Crystal record: Ni5CuAu3 (Imm2)

This crystal was built from Ni5Cu4 (I4/mmm) by replacing 75% of the Cu by Au in an ordered pattern.

The geometry is from PBEsol (VASP, 500 eV cutoff) under symmetry constraints. Values from the machine-learned potential MACE-MPA-0 follow a separate relaxation.

Computing times, on virtual CPUs of a shared Intel Xeon server
Method | k-points | One run
PBEsol (VASP) | 9×9×9 | not given
MACE-MPA-0 | n/a | under 1 s on 1 CPU
PBEsol+DMFT (w2dynamics) | 10×10×10 | 13 min on 16 CPUs
One run is the wall time to compute the 9-atom cell from scratch, at fixed geometry with those k-points, plus any analysis of its bands, orbitals and charges, which differs between methods. DMFT's k-points and times are for primitive cells, which can have fewer atoms, and one run covers its bands and all the iterations of its loop.

The density of states is a broadened average over interpolated bands, and can be 20% or more from the value at the Fermi level itself. The spins were started parallel, and another order may lie lower.

Property | Method and value
Formation energy (eV/atom) | PBEsol gives 0.075, MACE-MPA-0 gives 0.090
Spin moment per atom (μB) | PBEsol gives 0.21
Volume per atom (Å³) | PBEsol gives 12.75, MACE-MPA-0 gives 13.46
Bulk modulus (GPa) | MACE-MPA-0 gives 154
Density of states within 0.4 eV of E_F (states/eV per atom) | PBEsol gives 1.45

It has no band gap in PBEsol, and the states at the Fermi level are mainly Ni d. Dynamical mean-field theory (PBEsol+DMFT in w2dynamics; U = 8.5 eV and J = 0.93 eV on Ni d) describes the paramagnet at 600 K. Such results depend on U and J. The paramagnet is a Fermi liquid. It has a mass enhancement of 2.5 and no large unscreened d moment.

At 0 K, MACE-MPA-0 finds no imaginary vibration in a supercell of 72 atoms. In PBEsol it is unstable against its elements.

The crystal is orthorhombic (Imm2). Its primitive cell in extended XYZ format, in Å:
9
Lattice="-3.9338 3.9089 1.8651 3.9338 -3.9089 1.8651 3.9338 3.9089 -1.8651" pbc="T T T"
Ni 0 0.081 0
Ni 2.657 2.654 0
Ni 1.214 1.258 1.865
Ni 1.277 -1.255 1.865
Ni -1.214 1.258 1.865
Au -1.404 3.853 1.865
Au 1.404 3.853 1.865
Au 0 5.335 0
Cu 0 2.509 0